Crystal record: AgAlTi2O6 (P4/mmm)

The starting structure is that of PbTiO3 (Pm-3m), with Pb replaced by equal parts of Ag and Al in one ordered arrangement.

VASP relaxed the cell in PBE, with PBE PAW potentials (O, Al, Ti_sv, Ag), a 520 eV cutoff, Gaussian smearing of 0.1 eV. A copy was also relaxed with the machine-learned potential SevenNet-0.

Computing times, on virtual CPUs of a shared server
Method | k-points | One run
PBE (VASP) | 8×8×4 | 2.1 min on 1 CPU
SevenNet-0 | n/a | under 1 s on 1 CPU
One run is the wall time to compute the 10-atom cell from scratch, at fixed geometry with those k-points, plus any analysis of its bands, orbitals and charges, which differs between methods.

A machine-learned potential finds that this structure, once disturbed, distorts and gains at least 438 meV per atom.

Method | Formation energy (eV/atom) | Volume per atom (Å³)
PBE | −1.973 | 11.28
SevenNet-0 | −2.005 | 11.23

It has no band gap in PBE.

At 0 K, SevenNet-0 finds it unstable, with imaginary vibration at the zone centre (down to 315i cm⁻¹).

The crystal is tetragonal (P4/mmm). Its primitive cell in POSCAR format:
AgAlTi2O6
1.0
3.86 0 0
0 3.86 0
0 0 7.5696
O Al Ti Ag
6 1 2 1
Direct
0 0.5 0.197
0.5 0 0.197
0.5 0.5 0
0 0.5 0.803
0.5 0 0.803
0.5 0.5 0.5
0 0 0
0.5 0.5 0.2404
0.5 0.5 0.7596
0 0 0.5